Relaxed structures from a DFT study of B on Hf's site in HfO2 (Pca21)

They can include metastable forms and reference structures, such as a clean host or a free molecule. Learned potentials proposed many of the starting structures, and made any amorphous part.

A periodic cell (BHf31O64, charge +1), relaxed in DD-RSH-CAM:
96
Lattice="10.4923 0 0 5.2462 -10.0601 0 5.2462 0 -10.1175" pbc="T T T"
Hf 13.266 -6.151 -10.078
Hf 15.87 -3.822 -10.112
Hf 18.336 -6.138 -10.02
B 10.786 -8.966 -9.142
O 11.844 -10.029 -8.926
O 14.558 -9.863 -8.87
O 20.016 -9.678 -8.898
O 9.223 -4.782 -8.85
O 14.468 -4.817 -8.852
O 11.992 -0.099 -8.891
O 11.845 -5.226 -8.828
O 17.078 -5.152 -8.807
O 16.468 -7.794 -8.37
O 8.6 -7.15 -8.373
O 11.197 -2.822 -8.384
O 13.786 -7.169 -8.29
O 5.953 -2.792 -8.337
O 8.534 -2.094 -8.289
O 13.822 -2.087 -8.321
O 11.116 -8.007 -8.092
Hf 18.216 -8.826 -7.607
Hf 7.688 -3.782 -7.562
Hf 12.917 -3.804 -7.574
Hf 10.326 -1.162 -7.592
Hf 5.075 -1.15 -7.589
Hf 13 -8.861 -7.537
Hf 10.278 -6.157 -7.548
Hf 15.535 -6.173 -7.545
O 9.07 -9.855 -6.356
O 11.701 -0.143 -6.381
O 14.353 -9.862 -6.335
O 6.419 -5.169 -6.314
O 11.674 -5.176 -6.302
O 9.05 -4.852 -6.326
O 14.282 -4.817 -6.318
O 6.484 -0.182 -6.347
O 7.139 -7.842 -5.847
O 9.76 -7.191 -5.771
O 15.016 -7.174 -5.776
O 7.141 -2.831 -5.783
O 12.37 -2.815 -5.821
O 9.776 -2.183 -5.833
O 4.518 -2.146 -5.821
O 12.423 -7.88 -5.738
Hf 10.664 -8.88 -5.071
Hf 15.908 -8.88 -5.077
Hf 5.396 -3.8 -5.072
Hf 8.055 -1.163 -5.059
Hf 13.27 -1.153 -5.085
Hf 8.03 -6.215 -5.039
Hf 13.261 -6.183 -5.028
Hf 10.651 -3.824 -5.007
O 11.886 -0.141 -3.882
O 9.256 -9.88 -3.815
O 14.527 -9.865 -3.844
O 6.643 -5.194 -3.802
O 11.914 -5.202 -3.762
O 9.276 -4.869 -3.794
O 14.534 -4.819 -3.799
O 6.642 -0.192 -3.816
O 5.973 -7.874 -3.265
O 11.182 -7.88 -3.269
O 5.954 -2.852 -3.261
O 3.325 -2.2 -3.31
O 8.608 -2.224 -3.332
O 8.539 -7.224 -3.236
O 13.878 -7.207 -3.229
O 11.219 -2.855 -3.226
Hf 5.129 -6.153 -2.667
Hf 12.948 -8.9 -2.555
Hf 7.651 -8.977 -2.529
Hf 10.271 -6.232 -2.525
Hf 7.708 -3.824 -2.54
Hf 12.923 -3.836 -2.491
Hf 5.055 -1.169 -2.547
Hf 10.314 -1.119 -2.481
O 14.164 -10.04 -1.407
O 1.425 -0.447 -1.431
O 9.113 -9.851 -1.264
O 9.033 -4.844 -1.257
O 6.393 -0.173 -1.274
O 6.419 -5.282 -1.249
O 3.839 -5.165 -1.242
O 11.618 -5.225 -1.235
O 7.13 -2.855 -0.756
O 4.462 -2.253 -0.802
O 12.475 -7.851 -0.75
O 9.675 -7.23 -0.725
O 1.958 -2.966 -0.65
O 9.772 -2.189 -0.743
O 7.022 -7.97 -0.596
O 5.64 -8.245 -0.325
Hf 8.027 -1.169 -0.056
Hf 10.67 -8.877 -0.012
Hf 5.386 -3.874 -0.002
Hf 2.766 -1.143 -0.045

A periodic cell (BHf31O64, net moment 1 μB), relaxed in DD-RSH-CAM:
96
Lattice="10.4923 0 0 5.2462 -10.0601 0 5.2462 0 -10.1175" pbc="T T T"
Hf 13.378 -6.114 -10.084
Hf 10.689 -3.859 -10.106
Hf 15.936 -3.856 -10.094
Hf 13.308 -1.141 -10.098
B 11.08 -7.706 -10.006
Hf 18.534 -6.234 -10.048
O 14.482 -9.861 -8.88
O 11.832 -0.203 -8.877
O 19.639 -9.964 -8.766
O 11.921 -5.201 -8.837
O 17.179 -5.224 -8.829
O 14.564 -4.883 -8.838
O 9.295 -4.833 -8.829
O 6.658 -0.324 -8.81
O 11.192 -7.808 -8.63
O 16.453 -7.885 -8.328
O 8.569 -7.185 -8.254
O 13.831 -7.201 -8.305
O 5.934 -2.873 -8.282
O 11.173 -2.859 -8.315
O 13.806 -2.268 -8.318
O 8.533 -2.136 -8.313
Hf 12.974 -8.866 -7.595
Hf 18.205 -8.928 -7.612
Hf 7.684 -3.832 -7.565
Hf 4.958 -1.188 -7.585
Hf 10.304 -1.166 -7.608
Hf 10.279 -6.168 -7.542
Hf 15.591 -6.228 -7.546
Hf 12.916 -3.866 -7.533
O 14.309 -9.861 -6.357
O 6.435 -0.155 -6.395
O 9.057 -9.884 -6.269
O 6.432 -5.205 -6.3
O 11.653 -5.196 -6.288
O 9.047 -4.868 -6.309
O 14.291 -4.875 -6.303
O 11.69 -0.192 -6.341
O 12.354 -7.841 -5.899
O 7.144 -7.884 -5.788
O 9.771 -7.234 -5.801
O 15.006 -7.22 -5.766
O 12.381 -2.855 -5.763
O 7.142 -2.848 -5.779
O 4.5 -2.188 -5.772
O 9.771 -2.182 -5.823
Hf 10.645 -8.911 -5.054
Hf 15.919 -8.893 -5.058
Hf 8.06 -1.186 -5.061
Hf 8.029 -6.24 -5.027
Hf 13.273 -6.219 -5.025
Hf 5.408 -3.847 -5.044
Hf 10.643 -3.824 -4.998
Hf 13.267 -1.186 -5.019
O 9.275 -9.891 -3.775
O 14.537 -9.881 -3.833
O 6.657 -5.218 -3.776
O 11.92 -5.212 -3.775
O 9.292 -4.89 -3.784
O 14.542 -4.86 -3.782
O 6.66 -0.194 -3.832
O 11.901 -0.153 -3.811
O 11.223 -7.876 -3.304
O 5.969 -2.856 -3.262
O 8.619 -2.219 -3.321
O 5.969 -7.885 -3.241
O 8.572 -7.234 -3.222
O 13.858 -7.215 -3.214
O 11.217 -2.855 -3.219
O 3.333 -2.192 -3.236
Hf 7.653 -8.941 -2.489
Hf 12.965 -8.926 -2.524
Hf 5.12 -6.196 -2.534
Hf 10.334 -6.226 -2.526
Hf 12.95 -3.883 -2.492
Hf 7.718 -3.833 -2.52
Hf 5.089 -1.173 -2.536
Hf 10.33 -1.134 -2.435
O 14.197 -10.042 -1.382
O 9.118 -9.839 -1.264
O 6.498 -5.218 -1.253
O 9.114 -4.819 -1.26
O 1.39 -0.345 -1.314
O 6.412 -0.16 -1.284
O 11.705 -5.254 -1.246
O 3.856 -4.942 -1.247
O 4.537 -2.201 -0.757
O 12.449 -7.892 -0.722
O 9.744 -7.215 -0.733
O 1.962 -2.949 -0.673
O 7.155 -2.849 -0.742
O 9.805 -2.202 -0.699
O 7.029 -7.833 -0.599
O 4.75 -7.206 -0.543
Hf 2.824 -1.201 -0.086
Hf 10.662 -8.894 -0.004

A periodic cell (BHf31O64, charge -1), relaxed in DD-RSH-CAM:
96
Lattice="10.4923 0 0 5.2462 -10.0601 0 5.2462 0 -10.1175" pbc="T T T"
Hf 15.887 -8.904 -10.113
Hf 13.366 -6.134 -10.069
Hf 15.935 -3.858 -10.09
Hf 10.674 -3.84 -10.1
Hf 13.309 -1.148 -10.088
B 11.061 -7.715 -10.013
Hf 18.533 -6.242 -10.043
O 14.504 -9.887 -8.866
O 11.833 -0.209 -8.88
O 19.622 -9.949 -8.775
O 11.942 -5.186 -8.833
O 17.184 -5.235 -8.831
O 9.312 -4.856 -8.831
O 14.572 -4.899 -8.834
O 6.702 -0.284 -8.755
O 11.175 -7.763 -8.638
O 16.457 -7.892 -8.328
O 13.834 -7.237 -8.326
O 5.956 -2.88 -8.3
O 11.214 -2.857 -8.318
O 13.857 -2.263 -8.337
O 8.607 -2.215 -8.309
O 8.565 -7.181 -8.243
Hf 12.931 -8.946 -7.634
Hf 18.209 -8.935 -7.618
Hf 7.69 -3.841 -7.568
Hf 10.307 -1.187 -7.608
Hf 5.07 -1.122 -7.649
Hf 10.292 -6.168 -7.532
Hf 15.58 -6.249 -7.544
Hf 12.945 -3.845 -7.544
O 14.302 -9.886 -6.36
O 11.705 -0.194 -6.357
O 9.082 -9.867 -6.283
O 6.423 -5.212 -6.298
O 11.657 -5.188 -6.288
O 9.048 -4.866 -6.305
O 14.288 -4.885 -6.304
O 6.428 -0.151 -6.31
O 12.332 -7.837 -5.905
O 7.139 -7.885 -5.786
O 9.766 -7.22 -5.787
O 15.001 -7.227 -5.765
O 7.149 -2.857 -5.779
O 12.391 -2.851 -5.77
O 4.521 -2.187 -5.805
O 9.782 -2.179 -5.799
Hf 15.918 -8.91 -5.072
Hf 5.397 -3.839 -5.052
Hf 8.045 -1.183 -5.051
Hf 13.298 -1.185 -5.052
Hf 10.644 -8.901 -5.037
Hf 8.022 -6.241 -5.026
Hf 13.262 -6.234 -5.034
Hf 10.648 -3.827 -4.999
O 11.908 -0.156 -3.852
O 9.272 -9.9 -3.764
O 14.536 -9.885 -3.836
O 6.657 -5.219 -3.772
O 11.921 -5.213 -3.773
O 9.29 -4.887 -3.781
O 14.544 -4.868 -3.784
O 6.661 -0.191 -3.798
O 5.961 -7.891 -3.251
O 11.22 -7.87 -3.289
O 5.957 -2.855 -3.26
O 3.336 -2.209 -3.268
O 8.603 -2.23 -3.318
O 8.566 -7.236 -3.225
O 13.849 -7.219 -3.214
O 11.213 -2.868 -3.218
Hf 7.642 -8.959 -2.5
Hf 12.957 -8.927 -2.515
Hf 5.114 -6.199 -2.54
Hf 10.322 -6.224 -2.521
Hf 12.949 -3.875 -2.485
Hf 7.703 -3.839 -2.514
Hf 5.064 -1.188 -2.501
Hf 10.326 -1.144 -2.451
O 1.378 -0.363 -1.379
O 8.936 0.001 -1.39
O 9.094 -4.831 -1.253
O 6.391 -0.151 -1.275
O 9.081 -9.838 -1.238
O 11.693 -5.251 -1.245
O 6.471 -5.214 -1.247
O 3.84 -4.947 -1.248
O 12.445 -7.897 -0.712
O 9.746 -7.214 -0.734
O 1.949 -2.939 -0.67
O 7.143 -2.844 -0.748
O 4.51 -2.199 -0.747
O 9.801 -2.211 -0.712
O 7.013 -7.835 -0.609
O 4.729 -7.222 -0.559
Hf 2.724 -1.149 0

A periodic cell (BHf31O64, net moment 1 μB), relaxed in DD-RSH-CAM:
96
Lattice="10.4923 0 0 5.2462 -10.0601 0 5.2462 0 -10.1175" pbc="T T T"
Hf 15.896 -8.903 -10.112
Hf 18.531 -6.254 -10.056
Hf 13.359 -6.127 -10.075
Hf 10.653 -3.866 -10.112
B 11.071 -7.709 -10.025
O 14.519 -9.892 -8.861
O 11.891 -0.172 -8.867
O 19.683 -9.992 -8.807
O 17.174 -5.255 -8.84
O 11.931 -5.181 -8.835
O 9.307 -4.877 -8.828
O 14.541 -4.843 -8.836
O 6.709 -0.302 -8.733
O 11.165 -7.787 -8.649
O 11.231 -2.834 -8.354
O 16.428 -7.881 -8.305
O 8.576 -7.221 -8.262
O 13.823 -7.219 -8.326
O 5.951 -2.923 -8.292
O 8.611 -2.23 -8.313
O 13.841 -2.098 -8.291
Hf 12.937 -8.936 -7.629
Hf 7.706 -3.868 -7.573
Hf 12.939 -3.812 -7.554
Hf 5.177 -1.212 -7.573
Hf 10.306 -1.188 -7.6
Hf 18.138 -8.872 -7.549
Hf 10.31 -6.179 -7.533
Hf 15.555 -6.218 -7.547
O 9.077 -9.872 -6.328
O 14.293 -9.882 -6.347
O 6.431 -5.218 -6.301
O 11.669 -5.158 -6.311
O 9.056 -4.874 -6.308
O 14.288 -4.864 -6.307
O 6.445 -0.152 -6.282
O 11.674 -0.175 -6.339
O 12.32 -7.821 -5.923
O 7.122 -7.883 -5.778
O 9.76 -7.221 -5.792
O 14.997 -7.217 -5.767
O 7.14 -2.848 -5.803
O 12.389 -2.832 -5.785
O 4.542 -2.187 -5.782
O 9.779 -2.181 -5.803
Hf 13.291 -1.169 -5.064
Hf 10.641 -8.897 -5.037
Hf 15.884 -8.907 -5.044
Hf 8.03 -6.235 -5.023
Hf 13.261 -6.226 -5.041
Hf 5.401 -3.858 -5.042
Hf 10.655 -3.823 -4.999
Hf 8.047 -1.19 -5.037
O 9.263 -9.896 -3.781
O 14.528 -9.894 -3.81
O 6.653 -5.23 -3.78
O 11.916 -5.212 -3.784
O 9.286 -4.888 -3.789
O 14.539 -4.872 -3.782
O 6.654 -0.195 -3.788
O 11.902 -0.16 -3.846
O 11.219 -7.88 -3.288
O 5.963 -2.865 -3.263
O 3.332 -2.207 -3.281
O 8.601 -2.234 -3.307
O 5.958 -7.896 -3.247
O 8.567 -7.24 -3.228
O 13.844 -7.228 -3.225
O 11.21 -2.869 -3.215
Hf 7.639 -8.963 -2.498
Hf 12.955 -8.93 -2.512
Hf 5.108 -6.209 -2.539
Hf 10.322 -6.232 -2.523
Hf 7.707 -3.863 -2.535
Hf 12.951 -3.874 -2.494
Hf 5.052 -1.196 -2.52
Hf 10.331 -1.15 -2.434
O 14.177 -10.057 -1.357
O 1.376 -0.362 -1.363
O 11.704 -5.262 -1.257
O 6.472 -5.224 -1.256
O 9.102 -4.837 -1.264
O 6.393 -0.189 -1.265
O 9.092 -9.839 -1.242
O 3.84 -4.951 -1.247
O 7.138 -2.879 -0.76
O 4.509 -2.21 -0.758
O 12.438 -7.908 -0.715
O 9.752 -7.211 -0.724
O 1.946 -2.939 -0.673
O 9.777 -2.229 -0.707
O 7.023 -7.831 -0.614
O 4.729 -7.231 -0.568
Hf 10.696 -3.876 -0.002
Hf 2.738 -1.155 -0.004
Hf 7.999 -1.205 -0.047
